Computed properties of CrTaSe4 (P-6m2)

The starting structure is that of MoSe2 (P6_3/mmc), with Mo replaced by equal parts of Cr and Ta in one ordered arrangement.

Structure relaxed by rev-vdW-DF2 in the program VASP.

Computing times, on virtual CPUs of a shared server
Method | k-points | One run
rev-vdW-DF2 (VASP) | 12×12×3 | not given
r2SCAN (GPAW) | 12×12×3 | 2.9 min on 4 CPUs
One run is the wall time to compute the 6-atom cell from scratch, at fixed geometry with those k-points, plus any analysis of its bands, orbitals and charges, which differs between methods.

The properties listed below are for a state without spin. A further run found that under rev-vdW-DF2 a magnetic state lies lower, so the missing moment comes from the set-up and isn't that functional's prediction. The density of states is a broadened average over interpolated bands, and can be 20% or more from the value at the Fermi level itself. A review of the runs doubts the density of states, as a missing or small moment may come from starting with too little spin, or none.

Formation energy (eV/atom): rev-vdW-DF2 gives −0.613
Volume per atom (Å³): rev-vdW-DF2 gives 20.46
Density of states at E_F (states/eV per atom): rev-vdW-DF2 gives 0.47

It has no band gap in rev-vdW-DF2, and the states at the Fermi level are mainly Ta d and Se p.

data_CrTaSe4
_symmetry_space_group_name_H-M 'P-6m2'
_symmetry_Int_Tables_number 187
_cell_length_a 3.336
_cell_length_b 3.336
_cell_length_c 12.737
_cell_angle_alpha 90
_cell_angle_beta 90
_cell_angle_gamma 120
loop_
_atom_site_label
_atom_site_fract_x
_atom_site_fract_y
_atom_site_fract_z
Cr1 0.6667 0.3333 0.5
Se1 0.3333 0.6667 0.3797
Se2 0.6667 0.3333 0.1353
Ta1 0.3333 0.6667 0